Relaxed structures: OsSi

The amount of Co in OsSi was varied, by putting it in place of one Os atom in cells of 32, 16 and 8 atoms. In each cell the atoms and the lattice relaxed.

Co substituting for Os in OsSi (P213), 6.25% Co, spin-polarized, relaxed in PBE (VASP):
{"group": "R3", "cell": {"a": 13.488, "c": 8.286}, "sites": [["Co", "3a", 0, 0, 0.3797], ["Os", "9b", 0.0001, 0.4989, 0.3733], ["Os", "9b", 0.0002, 0.1248, 0.8752], ["Os", "9b", 0.0014, 0.6261, 0.8754], ["Os", "9b", 0.0414, 0.204, 0.2071], ["Os", "9b", 0.1688, 0.4596, 0.2077], ["Si", "3a", 0, 0, 0.0951], ["Si", "9b", 0.0006, 0.4997, 0.085], ["Si", "9b", 0.0243, 0.3888, 0.6385], ["Si", "9b", 0.0263, 0.8893, 0.6375], ["Si", "9b", 0.0281, 0.8072, 0.9703], ["Si", "9b", 0.1883, 0.1388, 0.3051]]}

Co substituting for Os in OsSi (P213), 12.5% Co, spin-polarized, relaxed in PBE (VASP):
{"group": "R3", "cell": {"a": 6.711, "c": 16.528}, "sites": [["Co", "3a", 0, 0, 0.0642], ["Os", "3a", 0, 0, 0.5631], ["Os", "9b", 0.0041, 0.2526, 0.8113], ["Os", "9b", 0.0858, 0.4078, 0.979], ["Si", "3a", 0, 0, 0.4184], ["Si", "3a", 0, 0, 0.9218], ["Si", "9b", 0.048, 0.6151, 0.3603], ["Si", "9b", 0.0526, 0.7795, 0.1936]]}

Co substituting for Os in OsSi (P213), 25% Co, spin-polarized, relaxed in PBE (VASP):
{"group": "R3", "cell": {"a": 6.631, "c": 8.266}, "sites": [["Co", "3a", 0, 0, 0.3709], ["Os", "9b", 0.0816, 0.6756, 0.545], ["Si", "3a", 0, 0, 0.6571], ["Si", "9b", 0.0502, 0.4343, 0.779]]}
